Sc2AgZn (Pmma)

The starting structure is a calculated one from the Alexandria database (agm005608847).

Structure relaxed by r2SCAN in the program VASP. Also run on that structure: OFR2 (VASP). Relaxed separately: PBEsol (VASP) and the machine-learned potential MACE-MPA-0.

Computing times, on virtual CPUs of a shared Intel Xeon server
Method | k-points | One run
r2SCAN (VASP) | 8×11×4 | not given
r2SCAN (GPAW) | 8×11×4 | 11 min on 8 CPUs
PBEsol (VASP) | 8×11×4 | not given
OFR2 (VASP) | 8×11×4 | not given
MACE-MPA-0 | n/a | under 1 s on 1 CPU
One run is the wall time to compute the 8-atom cell from scratch, at fixed geometry with those k-points, plus any analysis of its bands, orbitals and charges, which differs between methods.

OFR2 is an orbital-free form of r2SCAN, made for metals, which takes the density's Laplacian in place of the kinetic energy density. The density of states is a broadened average over interpolated bands, and can be 20% or more from the value at the Fermi level itself.

The crystal is orthorhombic (Pmma). Its primitive cell in extended XYZ format, in Å:
8
Lattice="4.7833 0 0 0 3.3583 0 0 0 9.5897" pbc="T T T"
Sc 3.587 0 1.17
Sc 1.196 0 8.419
Sc 3.587 0 6.063
Sc 1.196 0 3.527
Zn 3.587 1.679 8.448
Zn 1.196 1.679 1.142
Ag 3.587 1.679 3.63
Ag 1.196 1.679 5.96

Property | r2SCAN | PBEsol | MACE-MPA-0 | OFR2
Formation energy (eV/atom) | −0.353 | −0.341 | −0.329 | n/a
Volume per atom (Å³) | 19.26 | 18.68 | 19.61 | n/a
Bulk modulus (GPa) | n/a | n/a | 68 | n/a
Density of states at E_F (states/eV per atom) | 0.69 | 0.83 | n/a | 0.75

It has no band gap in r2SCAN, and the states at the Fermi level are mainly Sc d.

At 0 K, MACE-MPA-0 finds no imaginary vibration in a supercell of 64 atoms.